Relaxed structures: BiRuO3

In BiRuO3, a fraction x of the Bi atoms was replaced by Ti. Every composition used one cell of 10 atoms with 2 of these sites, and the atoms and the lattice relaxed.

TiBiRu2O6 (R3), spin-polarized, relaxed in r2SCAN (VASP):
{"group": "R3", "cell": {"a": 5.22, "c": 15.004}, "sites": [["Bi", "3a", 0, 0, 0.9949], ["O", "9b", 0.0047, 0.6798, 0.2044], ["O", "9b", 0.0286, 0.4008, 0.0562], ["Ru", "3a", 0, 0, 0.2886], ["Ru", "3a", 0, 0, 0.7946], ["Ti", "3a", 0, 0, 0.486]]}

TiRuO3 (R3c), unstable to distortion according to a learned potential, relaxed in PBEsol (Quantum ESPRESSO):
{"group": "R3c", "cell": {"a": 4.777, "c": 15.132}, "sites": [["O", "18b", 0.0014, 0.3442, 0.7177], ["Ru", "6a", 0, 0, 0.2958], ["Ti", "6a", 0, 0, 0.4743]]}
